Relaxed structures: InGa3S4

Hydrostatic pressure was applied to InGa3S4. The atoms and the lattice relaxed at each pressure.

InGa3S4 (R3m), relaxed in rev-vdW-DF2 (VASP):
{"group": "R3m", "cell": {"a": 3.677, "c": 47.122}, "sites": [["Ga", "3a", 0, 0, 0.4745], ["Ga", "3a", 0, 0, 0.5264], ["Ga", "3a", 0, 0, 0.9703], ["In", "3a", 0, 0, 0.0261], ["S", "3a", 0, 0, 0.1188], ["S", "3a", 0, 0, 0.3873], ["S", "3a", 0, 0, 0.6144], ["S", "3a", 0, 0, 0.8822]]}

InGa3S4 (R3m), at 2 GPa, relaxed in r2SCAN+D3(BJ) (VASP):
{"group": "R3m", "cell": {"a": 3.614, "c": 45.717}, "sites": [["Ga", "3a", 0, 0, 0.0303], ["Ga", "3a", 0, 0, 0.4731], ["Ga", "3a", 0, 0, 0.5259], ["In", "3a", 0, 0, 0.9736], ["S", "3a", 0, 0, 0.117], ["S", "3a", 0, 0, 0.3865], ["S", "3a", 0, 0, 0.6117], ["S", "3a", 0, 0, 0.8819]]}

InGa3S4 (R3m), at 2 GPa, relaxed in rev-vdW-DF2 (VASP):
{"group": "R3m", "cell": {"a": 3.635, "c": 45.723}, "sites": [["Ga", "3a", 0, 0, 0.4739], ["Ga", "3a", 0, 0, 0.527], ["Ga", "3a", 0, 0, 0.9696], ["In", "3a", 0, 0, 0.0266], ["S", "3a", 0, 0, 0.1174], ["S", "3a", 0, 0, 0.389], ["S", "3a", 0, 0, 0.613], ["S", "3a", 0, 0, 0.8836]]}

InGa3S4 (R3m), at 4 GPa, relaxed in r2SCAN+D3(BJ) (VASP):
{"group": "R3m", "cell": {"a": 3.581, "c": 44.891}, "sites": [["Ga", "3a", 0, 0, 0.4738], ["Ga", "3a", 0, 0, 0.5271], ["Ga", "3a", 0, 0, 0.9694], ["In", "3a", 0, 0, 0.0267], ["S", "3a", 0, 0, 0.1173], ["S", "3a", 0, 0, 0.3893], ["S", "3a", 0, 0, 0.6127], ["S", "3a", 0, 0, 0.8838]]}

InGa3S4 (R3m), at 4 GPa, relaxed in rev-vdW-DF2 (VASP):
{"group": "R3m", "cell": {"a": 3.598, "c": 44.921}, "sites": [["Ga", "3a", 0, 0, 0.4736], ["Ga", "3a", 0, 0, 0.5273], ["Ga", "3a", 0, 0, 0.9693], ["In", "3a", 0, 0, 0.0268], ["S", "3a", 0, 0, 0.1166], ["S", "3a", 0, 0, 0.3899], ["S", "3a", 0, 0, 0.6121], ["S", "3a", 0, 0, 0.8845]]}

InGa3S4 (R3m), at 8 GPa, relaxed in r2SCAN+D3(BJ) (VASP):
{"group": "R3m", "cell": {"a": 3.524, "c": 43.867}, "sites": [["Ga", "3a", 0, 0, 0.4735], ["Ga", "3a", 0, 0, 0.5275], ["Ga", "3a", 0, 0, 0.9689], ["In", "3a", 0, 0, 0.0268], ["S", "3a", 0, 0, 0.1163], ["S", "3a", 0, 0, 0.3905], ["S", "3a", 0, 0, 0.6115], ["S", "3a", 0, 0, 0.885]]}

InGa3S4 (R3m), at 8 GPa, relaxed in rev-vdW-DF2 (VASP):
{"group": "R3m", "cell": {"a": 3.533, "c": 43.923}, "sites": [["Ga", "3a", 0, 0, 0.0311], ["Ga", "3a", 0, 0, 0.4725], ["Ga", "3a", 0, 0, 0.5266], ["In", "3a", 0, 0, 0.9731], ["S", "3a", 0, 0, 0.1144], ["S", "3a", 0, 0, 0.389], ["S", "3a", 0, 0, 0.6088], ["S", "3a", 0, 0, 0.8845]]}
